Relaxed structures: NiZn

The outermost plane of Zn on both faces of a (110) film of NiZn was replaced by Li, Mn or Ag. The film has 12 atoms in its cell. They relaxed, at the in-plane lattice that an earlier step gave it.

A (110) film of NiZn, about 12 Å thick, relaxed in PBE (VASP):
12
Lattice="3.2829 0 0 0 3.8394 0 0 0 22.5991" pbc="T T F"
Zn 1.641 0 6.407
Ni 0 1.92 6.643
Ni 0 0 8.388
Zn 1.641 1.92 8.452
Zn 1.641 0 10.336
Ni 0 1.92 10.34
Ni 0 0 12.26
Zn 1.641 1.92 12.263
Zn 1.641 0 14.147
Ni 0 1.92 14.211
Ni 0 0 15.956
Zn 1.641 1.92 16.192

A (110) film of NiZn, about 12 Å thick, with Li for the outermost Zn, relaxed in PBE (VASP):
12
Lattice="3.2829 0 0 0 3.8394 0 0 0 22.7876" pbc="T T F"
Li 1.641 0 6.295
Ni 0 1.92 6.851
Ni 0 0 8.436
Zn 1.641 1.92 8.559
Zn 1.641 0 10.394
Ni 0 1.92 10.469
Ni 0 0 12.318
Zn 1.641 1.92 12.393
Zn 1.641 0 14.229
Ni 0 1.92 14.352
Ni 0 0 15.937
Li 1.641 1.92 16.492

A (110) film of NiZn, about 12 Å thick, with Mn for the outermost Zn, spin-polarized, relaxed in PBE (VASP):
12
Lattice="3.2829 0 0 0 3.8394 0 0 0 22.7876" pbc="T T F"
Mn 1.641 0 6.509
Ni 0 1.92 6.713
Ni 0 0 8.47
Zn 1.641 1.92 8.531
Zn 1.641 0 10.432
Ni 0 1.92 10.432
Ni 0 0 12.355
Zn 1.641 1.92 12.356
Zn 1.641 0 14.257
Ni 0 1.92 14.317
Ni 0 0 16.074
Mn 1.641 1.92 16.278

A (110) film of NiZn, about 12 Å thick, with Ag for the outermost Zn, relaxed in PBE (VASP):
12
Lattice="3.2829 0 0 0 3.8394 0 0 0 22.7876" pbc="T T F"
Ag 1.641 0 6.239
Ni 0 1.92 6.807
Ni 0 0 8.458
Zn 1.641 1.92 8.559
Zn 1.641 0 10.4
Ni 0 1.92 10.462
Ni 0 0 12.325
Zn 1.641 1.92 12.388
Zn 1.641 0 14.228
Ni 0 1.92 14.33
Ni 0 0 15.981
Ag 1.641 1.92 16.548
